Computed properties of Ge2BiSb3S8 (Cm)

This crystal was modelled from Ge2BiSb3Te8 (Cm; itself made from GeSb2Te4 by substitution) by replacing Te by S.

VASP relaxed the cell in rev-vdW-DF2, with PBE PAW potentials (S, Ge_d, Sb, Bi_d), a 500 eV cutoff, Gaussian smearing of 0.02 eV. That geometry also served for GLLB-SC (GPAW).

Computing times, on virtual CPUs of a shared server
Method | k-points | One run
rev-vdW-DF2 (VASP) | 7×4×7 | not given
GLLB-SC (GPAW) | 7×4×7 | 7.6 min on 8 CPUs
HSE06@PBE (GPAW) | 4×2×4 | 15 min on 8 CPUs
One run is the wall time to compute the 14-atom cell from scratch, at fixed geometry with those k-points, plus any analysis of its bands, orbitals and charges, which differs between methods.

Spin-orbit coupling is left out of the properties listed below, though the crystal holds Bi. The formation energy's elemental references include the S8 molecule. In GLLB-SC, the conduction edge lies off the points of symmetry and was only roughly located, which at times puts the electron mass 10% or more off. In GLLB-SC, the valence edge lies off the points of symmetry and was only roughly located, which at times puts the hole mass 10% or more off.

Property | rev-vdW-DF2 | GLLB-SC
Band gap (eV) | 0.21 | 0.38
Formation energy (eV/atom) | −0.347 | n/a
Volume per atom (Å³) | 23.55 | n/a
Harmonic-mean electron mass (m_e) | n/a | 0.363
Harmonic-mean hole mass (m_e) | n/a | 0.79

The rev-vdW-DF2 gap is so narrow that the bands may be crossed or inverted. Local-orbital vdW-DF2 in the program SIESTA disagrees on the volume per atom, giving 27.90 Å³.

data_Ge2BiSb3S8
_symmetry_space_group_name_H-M 'Cm'
_symmetry_Int_Tables_number 8
_cell_length_a 25.274
_cell_length_b 3.888
_cell_length_c 6.736
_cell_angle_alpha 90
_cell_angle_beta 95.05
_cell_angle_gamma 90
loop_
_atom_site_label
_atom_site_fract_x
_atom_site_fract_y
_atom_site_fract_z
Ge1 0.8495 0 0.2841
Ge2 0.3502 0 0.7822
Sb1 0.642 0 0.2138
Sb2 0.4946 0 0.4953
Sb3 0.1457 0 0.7155
S1 0.3029 0 0.437
S2 0.2003 0 0.0667
S3 0.0685 0 0.3574
S4 0.4357 0 0.1549
S5 0.8036 0 0.9323
S6 0.7017 0 0.5681
S7 0.5706 0 0.857
S8 0.9356 0 0.6358
Bi1 0.999 0 0.9998